Computed properties of Ca7ZnRu2O12 (R32)

This crystal was built from Ca4RuO6 (R-3c) by replacing 12.5% of the Ca by Zn in an ordered pattern.

Structure relaxed by r2SCAN in the program VASP. Relaxed separately: PBEsol (VASP) and the machine-learned potential SevenNet-l3i5.

Computing times, on virtual CPUs of a shared Intel Xeon server
Method | k-points | One run
r2SCAN (VASP) | 5×5×5 | not given
PBEsol (VASP) | 5×5×5 | not given
HSE06 (VASP) | 3×3×3 | not given
SevenNet-l3i5 | n/a | 1.4 s on 1 CPU
PBEsol+DMFT (w2dynamics) | 6×6×6 | 22 min on 8 CPUs
One run is the wall time to compute the 22-atom cell from scratch, at fixed geometry with those k-points, plus any analysis of its bands, orbitals and charges, which differs between methods. DMFT's k-points and times are for primitive cells, which can have fewer atoms, and one run covers its bands and all the iterations of its loop.

r2SCAN often misses the gap of magnetic compounds like this one. Bulk Ca7ZnRu2O12 was computed with parallel spins. At its relaxed geometry under PBEsol, one antiparallel start ends about 45 meV per magnetic atom higher, and no other order was tried.

Formation energy (eV/atom): r2SCAN gives −2.552, PBEsol gives −2.382, SevenNet-l3i5 gives −2.258
Spin moment per atom (μB): r2SCAN gives 0.18, PBEsol gives 0.18
Volume per atom (Å³): r2SCAN gives 12.50, PBEsol gives 12.20, SevenNet-l3i5 gives 12.78
Bulk modulus (GPa): SevenNet-l3i5 gives 106

It has no band gap in r2SCAN, and the states at the Fermi level are mainly Ru d and O p. Dynamical mean-field theory (PBEsol+DMFT in w2dynamics; U = 4.8 eV and J = 0.62 eV on Ru d; a static U of 8 eV on O p) describes the paramagnet at 600 K. Such results depend on U and J, and a gap is typically 0.6 eV off. The paramagnet is an insulator, whose states are 69% Ru d just below the gap and 77% just above. It has a gap of about 0.4 eV and unscreened d moments of up to 1.7 μB.

At 0 K, SevenNet-l3i5 finds no imaginary vibration at the zone centre. Its r2SCAN energy of mixing from Ca4RuO6 and Zn4RuO6 in the R-3c structure is −23 meV/atom.

The crystal is trigonal, R32 (No. 155, hexagonal axes), with a = 9.318 Å, c = 10.973 Å. Its sites are O 18f (0.0276, 0.1832, 0.1387), 18f (0.1909, 0.1599, 0.3527); Zn 3a (0, 0, 0); Ca 3b (0, 0, 1/2), 9d (0, 0.3561, 0), 9e (0, 0.6367, 1/2); Ru 6c (0, 0, 0.2487).